Relaxed structures: W4S7Se

The amount of Ga in W4S7Se was varied, by putting it in place of one W atom (site 3 of 4) in cells of 24 and 12 atoms. In each cell the atoms and the lattice relaxed.

Ga substituting for W (site 3 of 4) in W4S7Se (Pm), 12.5% Ga, spin-polarized, relaxed in PBE+D3(BJ) (GPAW):
24
Lattice="3.2161 0.0045 -5.5682 3.2161 -0.0045 5.5682 -3.2161 -12.0735 0.0046" pbc="T T T"
S 1.608 -7.539 -4.628
W -0.016 -9.077 -3.699
S 3.217 -1.406 -3.715
S -0.029 -10.625 -1.867
S -0.036 -7.518 -1.873
S 3.252 -7.518 -1.873
W 3.216 -2.968 -1.873
W -1.608 -9.076 -0.938
Ga 1.608 -9.06 -0.92
Se 1.608 -4.687 -0.93
S 1.608 -1.438 -0.925
S 4.824 -1.437 -0.927
S -1.608 -10.613 0.933
W 1.608 -2.973 0.942
W 4.824 -2.968 0.942
S 1.608 -10.63 0.966
S 1.608 -7.516 0.978
W 0.016 -9.081 1.869
S -0.001 -4.525 1.853
S 3.217 -4.525 1.853
S 3.216 -1.41 1.853
S 0.029 -10.63 3.701
W 3.216 -2.972 3.695
Se 1.608 -4.69 4.637
